Relaxed structures: Mg8Sc8Sn8PN23

A second P atom was put on N sites at different distances from the first, in P-doped MgScSnN3. All runs used one cell of 48 atoms, in which the atoms and the lattice relaxed.

Mg8Sc8Sn8PN23 (P1), relaxed in HSE06:
48
Lattice="0.0092 6.0431 5.3764 0.0154 -6.0571 5.3921 10.55 -0.0054 0.0238" pbc="T T T"
Mg 3.547 -1.994 2.754
Sc 10.521 -1.997 2.778
Sn 7.047 -1.938 2.792
Mg 8.814 0.984 2.769
Sn 1.798 1.065 2.764
Sc 5.239 0.994 3.242
N 8.784 -1.029 3.335
N 1.742 -0.939 3.344
N 0.052 2.032 3.326
N 5.322 -1.084 3.543
N 3.458 1.991 3.471
N 7.069 2.06 3.469
Mg 3.281 -3.871 5.292
Sc 5.247 4.687 5.273
Sn 7.242 -4.023 5.397
Sn 1.748 -1.007 5.435
Mg 8.851 -0.969 5.444
Sc 10.549 -4.031 5.496
Sc 10.536 2.024 5.46
Sn 1.8 5.016 5.458
Mg 8.814 5.07 5.474
Sc 5.264 -1.119 5.644
Sn 7.141 1.949 5.563
Mg 3.46 2.011 5.577
N 0.047 -1.996 6.044
N 3.412 -1.971 6.035
N 5.339 0.988 6.009
N 0.06 4.046 6.026
N 3.48 4.035 6.031
N 1.726 -5.086 6.066
P 5.218 -5.083 6.077
N 8.87 -5.019 6.057
N 7.153 -2.057 6.068
N 1.702 0.96 6.06
N 8.85 1.014 6.063
N 7.052 3.952 6.084
Mg 3.484 -2.108 8.109
Sn 7.149 -2.041 8.145
Sn 1.761 1.027 8.132
Mg 8.859 0.963 8.15
Sc 10.541 -2.002 8.183
Sc 5.264 1.009 8.218
N 5.335 -1.099 8.566
N 3.478 2 8.598
N 0.063 2.029 8.735
N 7.095 2.075 8.682
N 1.763 -0.959 8.761
N 8.805 -1.045 8.764

Mg8Sc8Sn8PN23 (P1), relaxed in PBEsol:
48
Lattice="0.0098 6.0514 5.356 0.0164 -6.0634 5.3694 10.5594 -0.0057 0.0253" pbc="T T T"
Mg 3.557 -1.985 2.747
Sc 10.533 -2.001 2.771
Sn 7.048 -1.934 2.79
Mg 8.824 0.987 2.766
Sn 1.8 1.072 2.757
N 8.802 -1.029 3.318
N 1.744 -0.946 3.314
Sc 5.247 0.995 3.251
N 0.044 2.043 3.314
N 7.074 2.053 3.445
N 5.319 -1.077 3.545
N 3.473 1.996 3.463
Sc 5.259 4.691 5.24
Mg 3.287 -3.875 5.264
Sn 7.237 -4.037 5.375
Sn 1.746 -1.012 5.414
Mg 8.861 -0.973 5.426
Sc 10.547 2.028 5.442
Sn 1.8 5.021 5.441
Sc 10.558 -4.03 5.481
Mg 8.826 5.074 5.465
Sc 5.272 -1.117 5.64
Mg 3.469 2.015 5.574
Sn 7.15 1.951 5.551
N 1.727 -5.083 6.027
N 8.883 -5.027 6.031
N 7.156 -2.058 6.03
N 0.038 -2.003 6.025
N 3.425 -1.976 6.008
N 1.701 0.969 6.023
N 5.337 0.984 5.984
N 8.869 1.012 6.037
N 0.054 4.043 6.006
N 3.498 4.045 6.004
P 5.209 -5.109 6.065
N 7.061 3.968 6.052
Mg 3.487 -2.11 8.083
Sn 7.159 -2.042 8.114
Sn 1.757 1.032 8.105
Mg 8.87 0.968 8.126
Sc 10.553 -2.005 8.157
Sc 5.272 1.01 8.181
N 5.332 -1.089 8.518
N 3.494 2.008 8.548
N 7.094 2.07 8.628
N 1.764 -0.967 8.713
N 8.825 -1.042 8.731
N 0.054 2.043 8.705

Mg8Sc8Sn8PN23 (P1), relaxed in r2SCAN:
48
Lattice="0.0103 6.0544 5.3841 0.0154 -6.0671 5.3983 10.5687 -0.0044 0.0248" pbc="T T T"
Mg 3.554 -1.996 2.758
Sc 10.54 -1.999 2.784
Sn 7.058 -1.937 2.8
Mg 8.831 0.988 2.775
Sn 1.801 1.07 2.768
N 8.802 -1.024 3.343
N 1.751 -0.943 3.342
Sc 5.249 0.996 3.252
N 0.044 2.035 3.33
N 3.466 2.002 3.481
N 7.087 2.061 3.469
N 5.323 -1.087 3.552
Mg 3.29 -3.88 5.298
Sc 5.26 4.696 5.277
Sn 7.255 -4.03 5.401
Sn 1.75 -1.012 5.441
Sc 10.567 -4.035 5.506
Mg 8.867 -0.969 5.451
Sc 10.555 2.027 5.47
Sn 1.803 5.024 5.467
Mg 8.832 5.08 5.485
Mg 3.468 2.016 5.588
Sn 7.156 1.952 5.571
Sc 5.273 -1.119 5.66
N 3.42 -1.981 6.046
N 5.341 0.994 6.012
N 3.491 4.039 6.044
N 0.054 4.054 6.034
N 1.733 -5.09 6.068
P 5.227 -5.094 6.085
N 8.887 -5.032 6.07
N 7.17 -2.057 6.071
N 0.038 -1.996 6.052
N 1.711 0.965 6.064
N 8.869 1.011 6.074
N 7.072 3.965 6.091
Mg 3.49 -2.11 8.121
Sn 1.762 1.031 8.145
Sn 7.164 -2.041 8.155
Sc 10.56 -2.003 8.197
Sc 5.274 1.013 8.227
Mg 8.875 0.967 8.161
N 5.336 -1.099 8.568
N 3.488 2.01 8.611
N 0.055 2.033 8.745
N 7.111 2.076 8.685
N 1.772 -0.965 8.769
N 8.824 -1.038 8.781

Mg8Sc8Sn8PN23 (P1), relaxed in r2SCAN+D3(BJ):
48
Lattice="0.0102 6.0359 5.3525 0.0176 -6.0477 5.3656 10.5404 -0.0064 0.0269" pbc="T T T"
Mg 3.546 -1.987 2.746
Sc 10.512 -1.992 2.772
Sn 7.039 -1.928 2.788
Mg 8.808 0.984 2.764
Sn 1.799 1.07 2.753
Sc 5.235 0.993 3.238
N 8.779 -1.019 3.325
N 1.75 -0.94 3.315
N 0.042 2.029 3.305
N 7.071 2.051 3.446
N 5.305 -1.086 3.533
N 3.459 2 3.463
Sc 5.247 4.676 5.246
Mg 3.28 -3.866 5.265
Sn 7.237 -4.022 5.369
Sn 1.747 -1.009 5.408
Mg 8.845 -0.969 5.422
Sc 10.527 2.018 5.442
Sn 1.801 5.007 5.438
Sc 10.538 -4.026 5.48
Sn 7.14 1.943 5.544
Mg 8.808 5.061 5.459
Sc 5.26 -1.119 5.636
Mg 3.462 2.01 5.563
N 1.733 -5.073 6.026
P 5.21 -5.081 6.045
N 8.864 -5.022 6.036
N 7.155 -2.054 6.031
N 0.036 -1.988 6.012
N 3.411 -1.977 6.01
N 1.709 0.964 6.024
N 5.325 0.992 5.975
N 8.848 1.002 6.04
N 0.051 4.042 5.994
N 3.483 4.025 6.01
N 7.057 3.952 6.054
Mg 3.482 -2.103 8.076
Sn 7.15 -2.036 8.109
Sn 1.758 1.029 8.099
Mg 8.854 0.963 8.118
Sc 10.533 -1.995 8.154
Sc 5.261 1.012 8.184
N 5.322 -1.098 8.509
N 3.48 2.008 8.556
N 7.096 2.069 8.626
N 1.773 -0.962 8.712
N 8.803 -1.032 8.732
N 0.052 2.027 8.691

Mg4Sc4Sn4PN11 (P1), close pair, relaxed in HSE06:
48
Lattice="-0.003 6.072 5.4449 0.0095 -6.0861 5.4607 10.6342 -0.0108 0.0062" pbc="T T T"
Sc 10.584 -1.997 2.761
Sn 7.1 -1.935 2.802
Sn 1.747 1.019 2.799
Mg 8.88 0.989 2.771
Sc 5.309 0.954 3.209
Mg 3.565 -2.023 3.287
N 8.847 -1.032 3.347
N 3.482 1.905 3.397
N 0.038 2.046 3.4
N 1.675 -0.948 3.494
N 7.111 2.079 3.497
N 5.435 -1.077 3.689
Sc 5.569 4.811 5.153
Sn 7.324 -4.015 5.399
Sn 1.628 5.134 5.43
Mg 3.287 -3.983 5.487
Sc 10.589 -4.018 5.505
Mg 8.912 -0.95 5.458
Mg 3.495 1.764 5.478
Sc 10.606 2.043 5.512
Mg 8.87 5.11 5.514
Sn 1.679 -1.032 5.578
Sn 7.188 1.958 5.6
Sc 5.344 -1.124 5.787
P 5.342 -5.109 6.126
N 8.934 -5.025 6.102
N 7.251 -2.068 6.11
N 3.42 -1.983 6.051
N 1.695 0.947 6.144
N 5.399 0.972 6.089
N 8.905 1.03 6.103
N 10.601 4.077 6.086
N 1.628 -5.07 6.166
N 10.611 -2.022 6.161
N 7.164 3.959 6.159
P 3.553 4.038 6.262
Mg 3.488 -2.13 8.216
Sn 7.243 -2.078 8.166
Mg 8.912 0.973 8.197
Sn 1.77 1.087 8.216
Sc 10.571 -2.023 8.264
Sc 5.287 1.056 8.275
N 5.414 -1.088 8.524
N 1.69 -0.927 8.799
N 0.041 2.064 8.813
N 7.14 2.102 8.752
N 8.842 -1.038 8.86
N 3.492 1.933 8.87

Mg4Sc4Sn4PN11 (P1), close pair, relaxed in PBEsol:
48
Lattice="-0.0044 6.0745 5.4262 0.0034 -6.088 5.4413 10.6396 -0.0067 -0.0011" pbc="T T T"
Sc 10.587 -1.998 2.745
Sn 7.091 -1.925 2.786
Sn 1.739 1.021 2.796
Mg 8.883 0.997 2.759
Sc 5.31 0.955 3.208
Mg 3.566 -2.017 3.312
N 8.857 -1.026 3.321
N 3.489 1.918 3.374
N 0.024 2.053 3.392
N 1.669 -0.961 3.471
N 7.111 2.07 3.468
N 5.433 -1.064 3.69
Sc 5.577 4.8 5.099
Sn 7.313 -4.021 5.37
Mg 8.913 -0.951 5.429
Sn 1.637 5.124 5.414
Mg 3.289 -3.994 5.479
Sc 10.587 -4.011 5.481
Mg 3.495 1.779 5.462
Sc 10.607 2.051 5.489
Mg 8.875 5.114 5.497
Sn 1.664 -1.032 5.567
Sn 7.186 1.959 5.583
Sc 5.338 -1.112 5.786
N 3.422 -1.987 6.013
P 5.336 -5.15 6.109
N 1.619 -5.067 6.137
N 8.939 -5.028 6.075
N 7.243 -2.057 6.061
N 10.596 -2.024 6.144
N 1.689 0.966 6.112
N 5.386 0.98 6.066
N 8.917 1.028 6.072
N 7.17 3.972 6.118
N 10.604 4.074 6.061
P 3.587 4.061 6.26
Sn 7.247 -2.078 8.125
Mg 3.483 -2.124 8.18
Sc 10.57 -2.021 8.237
Mg 8.913 0.981 8.166
Sn 1.765 1.097 8.193
Sc 5.285 1.059 8.239
N 5.403 -1.077 8.456
N 1.689 -0.937 8.749
N 7.128 2.097 8.694
N 8.848 -1.027 8.825
N 3.503 1.938 8.839
N 0.025 2.071 8.787

Mg4Sc4Sn4PN11 (P1), close pair, relaxed in r2SCAN:
48
Lattice="-0.0019 6.0819 5.4542 0.0091 -6.0968 5.4709 10.6531 -0.0095 0.0069" pbc="T T T"
Sc 10.603 -2 2.768
Sn 7.112 -1.937 2.808
Sn 1.748 1.021 2.807
Mg 8.898 0.994 2.779
Sc 5.32 0.955 3.215
Mg 3.571 -2.027 3.292
N 8.865 -1.025 3.358
N 3.49 1.916 3.403
N 0.03 2.047 3.406
N 1.683 -0.958 3.496
N 7.131 2.077 3.501
N 5.439 -1.081 3.697
Sc 5.581 4.82 5.158
Sn 7.341 -4.02 5.409
Sn 1.634 5.137 5.441
Mg 3.295 -3.992 5.5
Sc 10.608 -4.023 5.516
Mg 8.928 -0.952 5.467
Mg 3.503 1.768 5.486
Sc 10.625 2.047 5.525
Mg 8.888 5.118 5.525
Sn 1.681 -1.036 5.59
Sn 7.2 1.961 5.612
Sc 5.349 -1.124 5.804
P 5.353 -5.119 6.138
N 8.953 -5.041 6.122
N 7.266 -2.064 6.115
N 3.425 -1.996 6.066
N 5.4 0.979 6.099
N 8.924 1.025 6.118
N 10.616 4.085 6.098
N 1.635 -5.075 6.176
N 10.62 -2.021 6.175
N 1.702 0.955 6.152
N 7.185 3.971 6.165
P 3.569 4.046 6.273
Mg 3.496 -2.131 8.23
Sn 7.255 -2.079 8.18
Mg 8.928 0.977 8.212
Sn 1.774 1.09 8.232
Sc 10.588 -2.026 8.282
Sc 5.296 1.058 8.288
N 5.416 -1.088 8.531
N 1.699 -0.936 8.809
N 0.033 2.063 8.827
N 7.155 2.099 8.763
N 8.858 -1.029 8.883
N 3.501 1.942 8.891

Mg4Sc4Sn4PN11 (P1), close pair, relaxed in r2SCAN+D3(BJ):
48
Lattice="-0.0021 6.0624 5.4234 0.0083 -6.0761 5.4387 10.6201 -0.009 0.0058" pbc="T T T"
Sc 10.569 -1.991 2.75
Sn 7.087 -1.925 2.791
Sn 1.742 1.019 2.792
Mg 8.869 0.993 2.764
Sc 5.303 0.953 3.203
Mg 3.56 -2.018 3.298
N 8.837 -1.017 3.335
N 3.478 1.918 3.381
N 0.025 2.04 3.383
N 1.678 -0.955 3.474
N 7.112 2.069 3.477
N 5.42 -1.077 3.68
Sc 5.559 4.794 5.119
Sn 7.316 -4.01 5.373
Mg 8.9 -0.948 5.433
Sn 1.635 5.117 5.41
Mg 3.287 -3.983 5.475
Sc 10.573 -4.009 5.486
Mg 3.493 1.77 5.455
Sc 10.591 2.041 5.495
Mg 8.858 5.104 5.497
Sn 1.671 -1.032 5.562
Sn 7.179 1.953 5.583
Sc 5.331 -1.119 5.783
N 3.412 -1.993 6.021
N 1.632 -5.059 6.136
P 5.336 -5.113 6.1
N 8.924 -5.027 6.087
N 7.246 -2.057 6.071
N 10.58 -2.013 6.139
N 1.7 0.956 6.112
N 5.379 0.981 6.057
N 8.898 1.017 6.082
N 7.165 3.96 6.125
N 10.581 4.075 6.055
P 3.561 4.034 6.254
Sn 7.236 -2.072 8.13
Mg 3.481 -2.123 8.175
Sc 10.553 -2.016 8.24
Mg 8.9 0.976 8.166
Sn 1.769 1.091 8.186
Sc 5.278 1.058 8.243
N 5.393 -1.088 8.463
N 7.135 2.093 8.701
N 8.828 -1.018 8.833
N 1.701 -0.934 8.751
N 3.492 1.938 8.843
N 0.029 2.058 8.773

Mg4Sc4Sn4PN11 (P1), middle pair, relaxed in HSE06:
48
Lattice="0.0022 6.0788 5.4662 0.0284 -6.0821 5.4698 10.5923 -0.0228 0.03" pbc="T T T"
Mg 3.834 -2.157 2.645
Sc 10.272 -2.202 2.643
Sn 1.817 1.271 2.708
Sn 7.062 -1.971 2.846
Mg 8.854 0.97 2.801
P 1.778 -1.06 3.329
Sc 5.245 0.988 3.29
N 8.772 -1.045 3.411
N 0.032 2.087 3.374
N 3.5 2.06 3.528
N 7.085 2.055 3.535
N 5.371 -1.111 3.614
Mg 3.346 -3.835 5.35
Sc 5.303 4.727 5.336
Sn 7.269 -4.053 5.479
Mg 8.902 -0.988 5.542
Sc 10.602 1.979 5.496
Mg 8.805 5.114 5.52
Sc 10.572 -4.017 5.586
Mg 3.468 2.007 5.629
Sn 7.174 1.952 5.63
Sn 1.802 5.071 5.58
Sc 5.292 -1.135 5.728
Sn 1.75 -1.016 5.759
N 0.015 4.045 6.003
N 3.527 4.05 6.04
N 1.743 -5.034 6.082
N 5.372 0.978 6.095
P 5.243 -5.119 6.195
N 8.907 -5.046 6.156
N 7.182 -2.084 6.171
N 1.717 0.995 6.249
N 8.888 1.028 6.159
N 7.074 3.947 6.216
N 3.465 -1.975 6.251
N 10.61 -2.02 6.315
Sn 7.179 -2.08 8.248
Mg 3.544 -2.054 8.316
Mg 8.867 0.923 8.265
Sc 5.326 0.981 8.314
Sn 1.774 1.09 8.323
Sc 10.567 -1.978 8.414
N 5.407 -1.088 8.723
N 3.567 1.966 8.748
N 7.13 2.079 8.841
N 8.79 -1.049 8.912
N 1.784 -0.907 8.944
N 10.601 1.986 8.93

Mg4Sc4Sn4PN11 (P1), middle pair, relaxed in PBEsol:
48
Lattice="0.0036 6.085 5.4535 0.0321 -6.08 5.4479 10.5989 -0.0247 0.0348" pbc="T T T"
Mg 3.856 -2.151 2.631
Sc 10.274 -2.207 2.639
Sn 1.819 1.277 2.705
Sn 7.068 -1.963 2.845
Mg 8.861 0.975 2.804
P 1.777 -1.072 3.295
Sc 5.254 0.988 3.294
N 8.791 -1.036 3.408
N 0.023 2.093 3.369
N 7.089 2.043 3.514
N 3.515 2.062 3.522
N 5.369 -1.101 3.622
Mg 3.352 -3.828 5.325
Sc 5.318 4.732 5.313
Sn 7.266 -4.063 5.468
Mg 8.91 -0.988 5.531
Sc 10.61 1.986 5.488
Mg 8.815 5.115 5.518
Sc 10.579 -4.011 5.575
Mg 3.479 2.006 5.624
Sn 7.18 1.954 5.622
Sn 1.803 5.073 5.575
Sc 5.298 -1.126 5.725
Sn 1.75 -1.014 5.734
N 1.745 -5.023 6.045
N 10.607 4.019 6.023
N 3.544 4.055 6.014
N 8.921 -5.05 6.139
N 7.182 -2.077 6.139
N 5.371 0.978 6.083
N 8.908 1.026 6.144
P 5.236 -5.13 6.188
N 3.478 -1.974 6.23
N 1.715 1.011 6.221
N 7.085 3.964 6.193
N 10.609 -2.023 6.301
Sn 7.189 -2.077 8.225
Mg 8.878 0.931 8.248
Mg 3.549 -2.045 8.299
Sc 5.336 0.987 8.285
Sn 1.773 1.099 8.305
Sc 10.581 -1.977 8.393
N 5.411 -1.073 8.687
N 3.582 1.975 8.713
N 7.133 2.076 8.805
N 8.811 -1.042 8.888
N 1.787 -0.912 8.907
N 10.6 1.998 8.915

Mg4Sc4Sn4PN11 (P1), middle pair, relaxed in r2SCAN:
48
Lattice="0.0028 6.0917 5.479 0.0294 -6.0907 5.4778 10.6097 -0.0231 0.0315" pbc="T T T"
Mg 3.84 -2.16 2.65
Sc 10.288 -2.204 2.65
Sn 1.818 1.279 2.715
Mg 8.868 0.974 2.81
Sn 7.075 -1.97 2.852
P 1.779 -1.059 3.33
Sc 5.255 0.99 3.296
N 8.791 -1.036 3.425
N 0.021 2.09 3.382
N 3.508 2.071 3.539
N 7.101 2.052 3.536
N 5.372 -1.113 3.623
Sc 5.317 4.738 5.347
Mg 3.354 -3.843 5.36
Sn 7.284 -4.061 5.491
Sc 10.619 1.985 5.511
Mg 8.823 5.122 5.535
Sc 10.588 -4.021 5.597
Mg 8.915 -0.988 5.553
Mg 3.478 2.011 5.64
Sn 7.186 1.955 5.641
Sn 1.808 5.079 5.594
Sc 5.3 -1.132 5.741
Sn 1.753 -1.017 5.767
N 0.01 4.056 6.014
N 1.749 -5.037 6.087
N 5.374 0.985 6.107
N 3.537 4.052 6.057
P 5.255 -5.125 6.208
N 8.925 -5.062 6.174
N 7.195 -2.081 6.179
N 8.907 1.023 6.176
N 7.096 3.961 6.225
N 3.472 -1.985 6.263
N 10.619 -2.018 6.327
N 1.725 1.005 6.26
Mg 3.551 -2.053 8.33
Sn 7.193 -2.079 8.265
Mg 8.883 0.93 8.281
Sc 5.337 0.986 8.328
Sn 1.778 1.095 8.344
Sc 10.585 -1.978 8.431
N 5.411 -1.087 8.734
N 3.576 1.978 8.771
N 8.807 -1.039 8.935
N 10.611 1.989 8.948
N 7.148 2.081 8.856
N 1.794 -0.914 8.957

Mg4Sc4Sn4PN11 (P1), middle pair, relaxed in r2SCAN+D3(BJ):
48
Lattice="0.0025 6.0718 5.4461 0.0318 -6.0701 5.4441 10.5796 -0.0255 0.0334" pbc="T T T"
Mg 3.834 -2.151 2.634
Sc 10.256 -2.199 2.635
Sn 1.815 1.276 2.699
Sn 7.056 -1.96 2.839
Mg 8.842 0.97 2.798
P 1.775 -1.059 3.301
Sc 5.24 0.985 3.286
N 8.768 -1.03 3.409
N 0.018 2.08 3.355
N 7.085 2.042 3.512
N 3.499 2.066 3.522
N 5.355 -1.112 3.607
Mg 3.346 -3.828 5.325
Sc 5.305 4.718 5.311
Sn 7.264 -4.055 5.459
Mg 8.892 -0.986 5.523
Sc 10.59 1.974 5.48
Mg 8.797 5.104 5.508
Sc 10.558 -4.008 5.572
Sn 7.169 1.946 5.612
Mg 3.471 2.003 5.614
Sn 1.804 5.061 5.564
Sc 5.285 -1.131 5.72
Sn 1.747 -1.015 5.731
N 1.749 -5.019 6.043
N 3.53 4.037 6.019
N 10.586 4.018 6.001
N 8.9 -5.051 6.14
N 7.18 -2.077 6.134
N 5.357 0.984 6.066
N 8.885 1.014 6.142
P 5.235 -5.113 6.169
N 3.461 -1.983 6.226
N 1.723 1.004 6.219
N 7.081 3.949 6.186
N 10.586 -2.01 6.292
Sn 7.178 -2.075 8.213
Mg 8.86 0.925 8.236
Mg 3.54 -2.045 8.285
Sc 5.323 0.984 8.282
Sn 1.773 1.094 8.296
Sc 10.557 -1.971 8.391
N 5.396 -1.087 8.668
N 3.568 1.976 8.712
N 7.132 2.073 8.796
N 8.783 -1.033 8.884
N 1.795 -0.911 8.9
N 10.578 1.981 8.896

Mg4Sc4Sn4PN11 (P1), far pair, relaxed in HSE06:
48
Lattice="0.0142 6.0369 5.449 0.0154 -6.0555 5.4701 10.6675 -0.0009 0.0288" pbc="T T T"
Mg 3.528 -2.048 2.76
Sn 7.194 -1.982 2.809
Sc 10.641 -1.981 2.811
Mg 8.953 0.984 2.788
Sn 1.78 1.054 2.774
Sc 5.296 0.995 3.291
N 8.896 -1.03 3.407
N 1.751 -0.938 3.41
N 0.064 2.046 3.382
N 3.465 1.994 3.402
N 7.202 2.071 3.435
N 5.386 -1.149 3.452
Sn 7.408 -4.02 5.529
Sc 10.675 -4.001 5.538
Mg 3.246 -3.898 5.462
Sc 5.314 -1.45 5.505
Sn 1.771 -0.996 5.506
Mg 8.957 -0.957 5.525
Sn 7.407 2.026 5.519
Sc 10.675 2.045 5.527
Mg 3.245 2.148 5.452
Sc 5.313 4.596 5.494
Sn 1.771 5.05 5.496
Mg 8.956 5.089 5.514
P 5.313 -5.049 6.133
N 0.063 -1.985 6.125
N 3.426 -1.981 6.127
P 5.313 0.997 6.122
N 9.03 1.029 6.15
N 0.062 4.061 6.114
N 3.425 4.065 6.117
N 1.695 -5.076 6.163
N 9.031 -5.017 6.16
N 7.25 -2.056 6.184
N 1.694 0.97 6.153
N 7.249 3.99 6.173
Mg 3.543 -2.057 8.22
Sn 1.794 1.045 8.234
Mg 8.968 0.975 8.248
Sn 7.208 -1.991 8.269
Sc 10.655 -1.99 8.27
Sc 5.311 0.986 8.751
N 0.079 2.037 8.842
N 5.401 -1.158 8.911
N 8.911 -1.039 8.866
N 1.766 -0.947 8.87
N 3.48 1.985 8.861
N 7.217 2.062 8.895

Mg4Sc4Sn4PN11 (P1), far pair, relaxed in PBEsol:
48
Lattice="0.0136 6.0359 5.437 0.0153 -6.0576 5.4615 10.6724 -0.0014 0.0281" pbc="T T T"
Mg 3.534 -2.042 2.759
Sn 7.195 -1.98 2.805
Sc 10.647 -1.985 2.806
Mg 8.958 0.984 2.785
Sn 1.778 1.057 2.772
Sc 5.302 0.993 3.291
N 5.381 -1.14 3.448
N 8.91 -1.03 3.401
N 1.75 -0.949 3.392
N 3.48 1.996 3.388
N 0.053 2.052 3.379
N 7.199 2.059 3.414
Mg 3.249 2.148 5.441
Sn 7.406 -4.03 5.523
Sc 10.679 -3.999 5.528
Mg 3.249 -3.898 5.453
Sc 5.32 -1.451 5.493
Sn 1.77 -1.001 5.497
Mg 8.963 -0.963 5.518
Sn 7.406 2.017 5.51
Sc 10.678 2.048 5.516
Sc 5.32 4.596 5.481
Sn 1.769 5.045 5.484
Mg 8.962 5.084 5.505
N 1.69 -5.069 6.144
P 5.307 -5.066 6.132
N 9.044 -5.024 6.15
N 0.054 -1.992 6.12
N 3.438 -1.981 6.118
N 1.69 0.977 6.132
P 5.306 0.98 6.12
N 9.043 1.022 6.138
N 7.251 3.996 6.149
N 0.053 4.055 6.108
N 3.438 4.066 6.106
N 7.252 -2.051 6.161
Mg 3.548 -2.053 8.209
Sn 1.793 1.046 8.221
Mg 8.973 0.974 8.235
Sn 7.209 -1.991 8.255
Sc 10.661 -1.996 8.256
Sc 5.316 0.982 8.74
N 1.764 -0.96 8.841
N 0.067 2.041 8.829
N 3.494 1.985 8.837
N 5.395 -1.151 8.898
N 8.924 -1.04 8.851
N 7.213 2.048 8.863

Mg4Sc4Sn4PN11 (P1), far pair, relaxed in r2SCAN:
48
Lattice="0.0145 6.0455 5.4583 0.015 -6.0665 5.482 10.687 -0.0003 0.0286" pbc="T T T"
Mg 3.535 -2.05 2.767
Sn 7.207 -1.982 2.815
Sc 10.659 -1.985 2.818
Mg 8.97 0.987 2.793
Sn 1.782 1.057 2.781
Sc 5.306 0.997 3.293
N 8.915 -1.024 3.419
N 1.758 -0.947 3.413
N 0.054 2.047 3.388
N 3.473 2.003 3.409
N 7.219 2.07 3.434
N 5.387 -1.152 3.456
Sn 7.423 -4.029 5.54
Sc 10.693 -4.008 5.55
Mg 3.254 -3.906 5.473
Sc 5.324 -1.45 5.518
Sn 1.774 -1.003 5.518
Mg 8.974 -0.961 5.536
Sn 7.422 2.027 5.528
Sc 10.693 2.048 5.538
Mg 3.253 2.15 5.461
Sc 5.324 4.606 5.506
Sn 1.774 5.053 5.506
Mg 8.974 5.095 5.524
P 5.322 -5.059 6.145
N 0.054 -1.988 6.138
N 3.434 -1.991 6.146
P 5.322 0.997 6.134
N 0.054 4.068 6.126
N 3.434 4.065 6.134
N 1.7 -5.081 6.173
N 9.049 -5.033 6.178
N 7.268 -2.055 6.191
N 1.7 0.975 6.161
N 9.049 1.023 6.166
N 7.267 4.001 6.179
Mg 3.549 -2.06 8.238
Sn 7.222 -1.993 8.285
Sc 10.674 -1.995 8.288
Sn 1.796 1.046 8.251
Mg 8.984 0.976 8.263
Sc 5.321 0.986 8.763
N 5.402 -1.162 8.927
N 1.773 -0.957 8.883
N 8.93 -1.035 8.89
N 0.069 2.036 8.858
N 3.488 1.993 8.879
N 7.234 2.059 8.904

Mg4Sc4Sn4PN11 (P1), far pair, relaxed in r2SCAN+D3(BJ):
48
Lattice="0.0151 6.022 5.4309 0.0174 -6.0422 5.4538 10.6544 -0.0019 0.0316" pbc="T T T"
Mg 3.526 -2.04 2.757
Sn 7.186 -1.974 2.805
Sc 10.626 -1.975 2.808
Mg 8.943 0.981 2.784
Sn 1.777 1.054 2.767
Sc 5.291 0.994 3.279
N 5.368 -1.148 3.438
N 8.886 -1.017 3.407
N 1.758 -0.945 3.391
N 0.051 2.039 3.368
N 3.464 1.999 3.393
N 7.201 2.057 3.414
Mg 3.247 -3.891 5.448
Mg 3.246 2.141 5.436
Sn 7.404 -4.017 5.514
Sc 10.661 -3.994 5.526
Sc 5.31 -1.449 5.495
Sn 1.771 -1 5.49
Mg 8.949 -0.958 5.512
Sn 7.402 2.015 5.502
Sc 10.66 2.038 5.514
Sc 5.309 4.583 5.484
Sn 1.77 5.032 5.479
Mg 8.948 5.074 5.501
N 1.7 -5.059 6.137
P 5.306 -5.04 6.114
N 0.052 -1.979 6.104
N 3.425 -1.985 6.119
N 1.699 0.973 6.125
P 5.304 0.992 6.102
N 9.023 1.013 6.141
N 3.423 4.047 6.107
N 7.25 3.985 6.148
N 0.051 4.053 6.093
N 9.025 -5.019 6.152
N 7.252 -2.047 6.16
Mg 3.542 -2.051 8.199
Sn 7.202 -1.984 8.248
Sn 1.794 1.044 8.209
Mg 8.96 0.971 8.226
Sc 10.642 -1.985 8.251
Sc 5.307 0.984 8.721
N 1.775 -0.956 8.833
N 8.903 -1.028 8.849
N 0.068 2.029 8.81
N 3.481 1.989 8.836
N 5.385 -1.158 8.88
N 7.217 2.047 8.857

MgScSnN3 (P1), relaxed in HSE06:
48
Lattice="0.0081 6.0049 5.3712 0.0079 -6.0055 5.3719 10.4267 0.0002 0.0156" pbc="T T T"
Mg 3.486 -2.028 2.757
Sn 6.979 -1.964 2.772
Sc 10.399 -1.987 2.784
Sn 1.766 1.038 2.764
Sc 5.185 1.015 2.776
Mg 8.699 0.974 2.765
N 0.037 1.999 3.345
N 3.461 1.978 3.345
N 1.733 -0.951 3.366
N 5.251 -1.003 3.352
N 8.674 -1.025 3.352
N 6.945 2.051 3.372
Mg 3.491 -3.977 5.443
Mg 3.49 2.028 5.443
Sn 6.983 -4.041 5.459
Sc 10.402 -4.018 5.47
Sn 1.77 -1.039 5.451
Sc 5.189 -1.015 5.461
Mg 8.704 -0.974 5.451
Sn 6.983 1.964 5.458
Sc 10.402 1.987 5.469
Sn 1.77 4.966 5.45
Sc 5.189 4.989 5.461
Mg 8.704 5.031 5.451
N 1.737 -5.054 6.05
N 5.254 -5.002 6.039
N 8.678 -4.981 6.039
N 0.041 -2 6.031
N 3.465 -1.978 6.031
N 1.736 0.951 6.05
N 5.255 1.003 6.038
N 8.678 1.025 6.038
N 0.041 4.005 6.03
N 3.465 4.027 6.03
N 6.95 -2.051 6.058
N 6.95 3.954 6.057
Mg 3.494 -2.029 8.129
Sn 6.987 -1.965 8.143
Sn 1.774 1.038 8.136
Sc 5.193 1.015 8.147
Mg 8.708 0.974 8.137
Sc 10.406 -1.988 8.156
N 1.74 -0.952 8.737
N 5.259 -1.004 8.724
N 8.682 -1.025 8.724
N 0.046 1.999 8.716
N 3.469 1.977 8.716
N 6.954 2.051 8.743
